Relaxed structures: CoCu

The amount of Ni in CoCu was varied, by putting it in place of one Cu atom (site 4 of 4) in cells of 32 and 8 atoms. In each cell the atoms and the lattice relaxed.

CoCu (P3m1), spin-polarized, relaxed in r2SCAN (our DFT code):
{"group": "P3m1", "cell": {"a": 2.497, "c": 16.462}, "sites": [["Co", "1a", 0, 0, 0.3633], ["Co", "1a", 0, 0, 0.9992], ["Co", "1b", "1/3", "2/3", 0.1191], ["Co", "1c", "2/3", "1/3", 0.2429], ["Cu", "1a", 0, 0, 0.7444], ["Cu", "1b", "1/3", "2/3", 0.4907], ["Cu", "1b", "1/3", "2/3", 0.8713], ["Cu", "1c", "2/3", "1/3", 0.6175]]}

CoCu (P3m1), spin-polarized, relaxed in AM05 (Quantum ESPRESSO):
{"group": "P3m1", "cell": {"a": 2.471, "c": 16.262}, "sites": [["Co", "1a", 0, 0, 0.0002], ["Co", "1a", 0, 0, 0.362], ["Co", "1b", "1/3", "2/3", 0.119], ["Co", "1c", "2/3", "1/3", 0.2431], ["Cu", "1a", 0, 0, 0.7448], ["Cu", "1b", "1/3", "2/3", 0.4894], ["Cu", "1b", "1/3", "2/3", 0.8727], ["Cu", "1c", "2/3", "1/3", 0.6171]]}

CoCu (P3m1), spin-polarized, relaxed in HSE12s (our DFT code) (doubtful: the cells may be in different spin or electronic states, so their differences needn't come from the stated change):
{"group": "P3m1", "cell": {"a": 2.657, "c": 16.687}, "sites": [["Co", "1a", 0, 0, 0.3676], ["Co", "1a", 0, 0, 0.9971], ["Co", "1b", "1/3", "2/3", 0.1208], ["Co", "1c", "2/3", "1/3", 0.2437], ["Cu", "1a", 0, 0, 0.7412], ["Cu", "1b", "1/3", "2/3", 0.4938], ["Cu", "1b", "1/3", "2/3", 0.8664], ["Cu", "1c", "2/3", "1/3", 0.6179]]}

CoCu (P3m1), spin-polarized, relaxed in HSE06 (our DFT code):
{"group": "P3m1", "cell": {"a": 2.527, "c": 17.031}, "sites": [["Co", "1a", 0, 0, 0.3683], ["Co", "1a", 0, 0, 0.9948], ["Co", "1b", "1/3", "2/3", 0.1195], ["Co", "1c", "2/3", "1/3", 0.241], ["Cu", "1a", 0, 0, 0.7434], ["Cu", "1b", "1/3", "2/3", 0.494], ["Cu", "1b", "1/3", "2/3", 0.8686], ["Cu", "1c", "2/3", "1/3", 0.6188]]}

Ni substituting for Cu (site 4 of 4) in CoCu (P3m1), 6.25% Ni, spin-polarized, relaxed in r2SCAN (our DFT code):
{"group": "P3m1", "cell": {"a": 4.985, "c": 16.432}, "sites": [["Co", "1a", 0, 0, 0.2432], ["Co", "1b", "1/3", "2/3", 0.1191], ["Co", "1c", "2/3", "1/3", 0.3641], ["Co", "1c", "2/3", "1/3", 0.9987], ["Co", "3d", 0.1666, 0.3331, 0.3639], ["Co", "3d", 0.1666, 0.3332, 0.9986], ["Co", "3d", 0.3335, 0.1667, 0.119], ["Co", "3d", 0.5, 0.0001, 0.2434], ["Cu", "1b", "1/3", "2/3", 0.4912], ["Cu", "1b", "1/3", "2/3", 0.8702], ["Cu", "1c", "2/3", "1/3", 0.7441], ["Cu", "3d", 0, 0.5, 0.6176], ["Cu", "3d", 0.1661, 0.3322, 0.7432], ["Cu", "3d", 0.3322, 0.1661, 0.4919], ["Cu", "3d", 0.3334, 0.1667, 0.8707], ["Ni", "1a", 0, 0, 0.6177]]}

Ni substituting for Cu (site 4 of 4) in CoCu (P3m1), 6.25% Ni, spin-polarized, relaxed in PBEsol (our DFT code):
{"group": "P3m1", "cell": {"a": 4.953, "c": 16.289}, "sites": [["Co", "1a", 0, 0, 0.2432], ["Co", "1b", "1/3", "2/3", 0.119], ["Co", "1c", "2/3", "1/3", 0.0002], ["Co", "1c", "2/3", "1/3", 0.3627], ["Co", "3d", 0, 0.5, 0.2435], ["Co", "3d", 0.1665, 0.333, 0.3623], ["Co", "3d", 0.1666, 0.3331, 0.9999], ["Co", "3d", 0.3335, 0.1668, 0.1189], ["Cu", "1b", "1/3", "2/3", 0.4897], ["Cu", "1b", "1/3", "2/3", 0.8718], ["Cu", "1c", "2/3", "1/3", 0.7446], ["Cu", "3d", 0, 0.5, 0.6171], ["Cu", "3d", 0.1661, 0.3322, 0.7438], ["Cu", "3d", 0.3323, 0.1661, 0.4905], ["Cu", "3d", 0.3334, 0.1667, 0.8724], ["Ni", "1a", 0, 0, 0.6172]]}

Ni substituting for Cu (site 4 of 4) in CoCu (P3m1), 25% Ni, spin-polarized, relaxed in r2SCAN (our DFT code):
8
Lattice="2.4871 0 0 -1.2435 2.1539 0 0 0 16.3751" pbc="T T T"
Co 0 1.436 1.949
Co 1.244 0.718 3.992
Co 0 0 5.972
Cu 0 1.436 8.075
Ni 1.244 0.718 10.114
Cu 0 0 12.151
Cu 0 1.436 14.241
Co 0 0 16.349

Ni substituting for Cu (site 4 of 4) in CoCu (P3m1), 25% Ni, spin-polarized, relaxed in PBEsol (our DFT code):
8
Lattice="2.4694 0 0 -1.2347 2.1386 0 0 0 16.2414" pbc="T T T"
Co 0 1.426 1.93
Co 1.235 0.713 3.964
Co 0 0 5.905
Cu 0 1.426 7.99
Ni 1.235 0.713 10.025
Cu 0 0 12.057
Cu 0 1.426 14.146
Co 0 0 16.232

Ni substituting for Cu (site 4 of 4) in CoCu (P3m1), 25% Ni, spin-polarized, relaxed in AM05 (Quantum ESPRESSO):
8
Lattice="2.4623 0 0 -1.2311 2.1324 0 0 0 16.1896" pbc="T T T"
Co 0 1.422 1.926
Co 1.231 0.711 3.947
Co 0 0 5.885
Cu 0 1.422 7.963
Ni 1.231 0.711 9.993
Cu 0 0 12.02
Cu 0 1.422 14.102
Co 0 0 16.18

Ni substituting for Cu (site 4 of 4) in CoCu (P3m1), 25% Ni, spin-polarized, relaxed in HSE12s (our DFT code) (doubtful: the cells may be in different spin or electronic states, so their differences needn't come from the stated change):
8
Lattice="2.6252 0 0 -1.3126 2.2735 0 0 0 16.9338" pbc="T T T"
Co 0 1.516 2.055
Co 1.313 0.758 4.133
Co 0 0 6.214
Cu 0 1.516 8.369
Ni 1.313 0.758 10.487
Cu 0 0 12.587
Cu 0 1.516 14.68
Co 0 0 16.805

Ni substituting for Cu (site 4 of 4) in CoCu (P3m1), 25% Ni, spin-polarized, relaxed in HSE06 (our DFT code):
8
Lattice="2.5153 0 0 -1.2576 2.1783 0 0 0 17.0984" pbc="T T T"
Co 0 1.452 2.041
Co 1.258 0.726 4.118
Co 0 0 6.301
Cu 0 1.452 8.456
Ni 1.258 0.726 10.578
Cu 0 0 12.699
Cu 0 1.452 14.85
Co 0 0 17.016
